Tetragonal SrCo2In2 from first principles

SrCo2In2 was built from BaIr2Sn2 (I4/mmm) by replacing Ir by Co, then replacing Ba by Sr, then replacing Sn by In.

How was it computed?
Structure relaxed by r2SCAN in our DFT code. Relaxed separately: PBEsol (our DFT code), the machine-learned potential SevenNet-0 and the hybrid HSE06 (our DFT code).

Computing times, on virtual CPUs of a shared AMD EPYC server
Method | k-points | One run
r2SCAN (our DFT code) | 9×9×9 | 51 s on 1 CPU
PBEsol (our DFT code) | 9×9×9 | 34 s on 1 CPU
r2SCAN-L (VASP) | 9×9×9 | not given
MS2 (VASP) | 9×9×9 | not given
HSE06 (our DFT code) | 7×7×7 | 50 s on 4 CPUs
SevenNet-0 | n/a | under 1 s on 1 CPU
PBEsol+DMFT (w2dynamics) | 10×10×10 | not given
One run is the wall time to compute the 5-atom cell from scratch, at fixed geometry with those k-points, plus any analysis of its bands, orbitals and charges, which differs between methods. DMFT's k-points and times are for primitive cells, which can have fewer atoms, and one run covers its bands and all the iterations of its loop.

A machine-learned potential finds that this structure, once disturbed, distorts and gains at least 152 meV per atom. The properties listed below are for a state with no moment on Co. Bulk SrCo2In2 was computed without spin, since parallel spins gain little or nothing in it. At its relaxed geometry under PBEsol, an antiparallel start keeps its moments and ends about 5 meV per magnetic atom lower, which may be the k-mesh's error, so whether it is magnetic is left open. HSE06 tends to make a metal's bands too wide and its moments too large, so a GGA is often nearer to measurement. The density of states is a broadened average over interpolated bands, and can be 20% or more from the value at the Fermi level itself.

Where are the atoms?
The crystal is tetragonal (I4/mmm). Its primitive cell in extended XYZ format, in Å:
5
Lattice="0 -4.4809 0 -4.4809 0 0 2.2404 -2.2404 -5.3087" pbc="T T T"
In -2.24 -2.24 -1.518
In 0 -4.481 -3.791
Sr 0 0 0
Co -2.24 -4.481 -2.654
Co 0 -2.24 -2.654

What is known of its stability?
At 0 K, r2SCAN finds no imaginary vibration at the zone centre, though PBEsol finds it unstable against strain. In r2SCAN it is unstable against its elements.

What does the calculation predict?
Method | Formation energy (eV/atom) | Volume per atom (Å³) | Density of states at E_F (states/eV per atom) | Highest phonon at Γ (cm⁻¹)
r2SCAN | 0.161 | 21.32 | 0.42 | 240
PBEsol | 0.105 | 20.74 | 0.53 | 242
SevenNet-0 | 0.092 | 21.63 | n/a | 200
HSE06 | 0.331 | 21.31 | n/a | 246

It has no band gap in r2SCAN, and the states at the Fermi level are mainly Co d and In p. Dynamical mean-field theory (PBEsol+DMFT in w2dynamics; U = 7.3 eV and J = 0.88 eV on Co d) describes the paramagnet at 600 K. Such results depend on U and J. The paramagnet is a Fermi liquid. It has a mass enhancement of 1.6 and no large unscreened d moment.